Relaxed structures: YCuO2

Films of YCuO2 with (10-10) faces were cut to different thicknesses. Each has the bulk's composition, and bare surfaces. The in-plane lattice was held at the bulk's, and all atoms relaxed.

The (10-10) surface of YCuO2 (R-3m), 4.1 Å film, relaxed in PBEsol:
16
Lattice="3.5144 0 0 0 16.8859 0 0 0 16.0435" pbc="T T F"
Y 1.757 6.073 6.636
O 1.757 12.198 6.611
Cu 1.757 13.967 6.719
O 1.757 15.69 6.703
O 0 4.932 7.157
Y 0 11.316 7.616
Cu 0 3.106 7.675
O 1.757 9.785 7.843
O 0 1.472 8.2
Cu 1.757 8.151 8.368
Y 1.757 16.827 8.428
O 1.757 6.325 8.886
O 0 12.453 9.34
Cu 0 14.176 9.325
Y 0 5.184 9.407
O 0 15.945 9.432

The (10-10) surface of YCuO2 (R-3m), 5.1 Å film, relaxed in PBEsol:
20
Lattice="3.5144 0 0 0 16.8859 0 0 0 17.058" pbc="T T F"
O 1.757 11.749 5.54
Cu 1.757 13.48 6.09
Y 0 11.155 6.609
O 1.757 15.08 6.888
Cu 0 14.741 7.44
Y 1.757 5.507 7.568
O 1.757 10.096 7.805
O 0 1.263 7.953
O 0 4.786 8.395
Y 1.757 0 8.529
Cu 1.757 8.443 8.529
O 0 12.1 8.663
O 0 15.623 9.105
O 1.757 6.79 9.253
Y 1.757 11.379 9.49
Cu 0 2.145 9.618
O 1.757 1.805 10.17
Y 0 5.731 10.449
Cu 1.757 3.406 10.968
O 1.757 5.137 11.518

The (10-10) surface of YCuO2 (R-3m), 6.1 Å film, relaxed in PBEsol:
24
Lattice="3.5144 0 0 0 16.8859 0 0 0 18.0726" pbc="T T F"
O 1.757 15.38 6.187
O 1.757 11.855 6.501
Cu 1.757 13.667 6.465
O 0 4.907 6.584
Cu 0 3.106 6.905
O 0 1.358 7.15
Y 1.757 5.8 7.223
Y 1.757 0.057 7.415
Y 0 11.267 7.557
O 1.757 10.071 8.667
O 0 16.089 8.887
Cu 0 14.231 8.982
Cu 1.757 8.283 9.09
O 1.757 6.426 9.185
O 0 12.444 9.405
Y 1.757 11.247 10.516
Y 0 5.572 10.658
Y 0 16.715 10.849
O 1.757 4.27 10.922
Cu 1.757 2.523 11.167
O 1.757 0.722 11.488
Cu 0 8.848 11.607
O 0 10.66 11.571
O 0 7.134 11.886

The (10-10) surface of YCuO2 (R-3m), 7.1 Å film, relaxed in PBEsol:
28
Lattice="3.5144 0 0 0 16.8859 0 0 0 19.0871" pbc="T T F"
O 1.757 12.515 6.449
Y 1.757 6.014 6.6
Cu 1.757 14.267 6.747
O 1.757 15.97 6.941
O 0 4.964 7.188
Y 0 11.581 7.339
Cu 0 3.217 7.809
O 1.757 10.229 7.978
Cu 1.757 8.486 8.281
O 0 1.593 8.428
O 1.757 6.661 8.594
Y 1.757 0.191 8.688
O 0 12.239 9.382
Y 0 5.629 9.544
Cu 0 14.072 9.544
O 0 15.904 9.705
Y 1.757 11.066 10.399
O 1.757 4.597 10.493
O 0 9.664 10.659
Cu 1.757 2.772 10.806
O 1.757 1.028 11.109
Cu 0 8.04 11.278
Y 0 16.563 11.748
O 0 6.293 11.899
O 1.757 12.173 12.146
Cu 1.757 13.876 12.34
Y 1.757 5.244 12.487
O 1.757 15.629 12.638
